Relaxed structures: Si8C7Ge

Biaxial strain was applied to Si8C7Ge in the (100) plane. Positive strain is tensile. Indices refer to the conventional cell of the ordered crystal (Pm). The atoms and the rest of the lattice relaxed, so that the only stress is the imposed one.

Si8C7Ge (Pm), -1% biaxial strain in the (100) plane, relaxed in PBEsol (GPAW):
{"group": "Pm", "cell": {"a": 5.578, "b": 3.094, "c": 10.569, "beta": 99.4}, "sites": [["C", "1a", 0.0062, 0, 0.9921], ["C", "1a", 0.2506, 0, 0.7494], ["C", "1a", 0.4952, 0, 0.5084], ["C", "1b", 0.0114, 0.5, 0.5143], ["C", "1b", 0.2491, 0.5, 0.2503], ["C", "1b", 0.4914, 0.5, 0.9836], ["C", "1b", 0.7511, 0.5, 0.7505], ["Ge", "1a", 0.7619, 0, 0.2577], ["Si", "1a", 0.0974, 0, 0.1743], ["Si", "1a", 0.3085, 0, 0.9267], ["Si", "1a", 0.5594, 0, 0.6918], ["Si", "1a", 0.8202, 0, 0.472], ["Si", "1b", 0.0669, 0.5, 0.6939], ["Si", "1b", 0.3124, 0.5, 0.4408], ["Si", "1b", 0.5056, 0.5, 0.16], ["Si", "1b", 0.8127, 0.5, 0.9341]]}

Si8C7Ge (Pm), +1% biaxial strain in the (100) plane, relaxed in PBEsol (GPAW):
{"group": "Pm", "cell": {"a": 5.526, "b": 3.156, "c": 10.782, "beta": 100.32}, "sites": [["C", "1a", 0.0062, 0, 0.9923], ["C", "1a", 0.2501, 0, 0.7502], ["C", "1a", 0.4938, 0, 0.5088], ["C", "1b", 0.0097, 0.5, 0.5153], ["C", "1b", 0.2497, 0.5, 0.2487], ["C", "1b", 0.4913, 0.5, 0.9841], ["C", "1b", 0.7505, 0.5, 0.7508], ["Ge", "1a", 0.7623, 0, 0.2584], ["Si", "1a", 0.098, 0, 0.1742], ["Si", "1a", 0.3093, 0, 0.9267], ["Si", "1a", 0.5591, 0, 0.6915], ["Si", "1a", 0.8195, 0, 0.4711], ["Si", "1b", 0.067, 0.5, 0.6939], ["Si", "1b", 0.3113, 0.5, 0.4406], ["Si", "1b", 0.509, 0.5, 0.1597], ["Si", "1b", 0.8134, 0.5, 0.9338]]}

Si8C7Ge (Pm), +2% biaxial strain in the (100) plane, relaxed in PBEsol (GPAW):
{"group": "Pm", "cell": {"a": 5.502, "b": 3.187, "c": 10.889, "beta": 100.78}, "sites": [["C", "1a", 0.0061, 0, 0.9922], ["C", "1a", 0.2498, 0, 0.7506], ["C", "1a", 0.493, 0, 0.509], ["C", "1b", 0.0089, 0.5, 0.5158], ["C", "1b", 0.2499, 0.5, 0.2476], ["C", "1b", 0.4912, 0.5, 0.9842], ["C", "1b", 0.7501, 0.5, 0.7509], ["Ge", "1a", 0.7628, 0, 0.2589], ["Si", "1a", 0.0984, 0, 0.1739], ["Si", "1a", 0.3096, 0, 0.9266], ["Si", "1a", 0.5589, 0, 0.6915], ["Si", "1a", 0.8192, 0, 0.4709], ["Si", "1b", 0.0669, 0.5, 0.6939], ["Si", "1b", 0.3107, 0.5, 0.4407], ["Si", "1b", 0.5108, 0.5, 0.1595], ["Si", "1b", 0.8136, 0.5, 0.9335]]}

Si8C7Ge (Pm), +2% biaxial strain in the (100) plane, other dimensions held, relaxed in PBEsol (GPAW):
{"group": "Pm", "cell": {"a": 5.555, "b": 3.187, "c": 10.889, "beta": 100.04}, "sites": [["C", "1a", 0.0054, 0, 0.9923], ["C", "1a", 0.2499, 0, 0.7505], ["C", "1a", 0.4948, 0, 0.5091], ["C", "1b", 0.0099, 0.5, 0.5157], ["C", "1b", 0.2492, 0.5, 0.2475], ["C", "1b", 0.4902, 0.5, 0.9843], ["C", "1b", 0.7503, 0.5, 0.751], ["Ge", "1a", 0.761, 0, 0.2581], ["Si", "1a", 0.0973, 0, 0.1742], ["Si", "1a", 0.3088, 0, 0.9267], ["Si", "1a", 0.5595, 0, 0.6917], ["Si", "1a", 0.8206, 0, 0.4706], ["Si", "1b", 0.0673, 0.5, 0.6939], ["Si", "1b", 0.3125, 0.5, 0.4411], ["Si", "1b", 0.5103, 0.5, 0.1598], ["Si", "1b", 0.8131, 0.5, 0.9337]]}
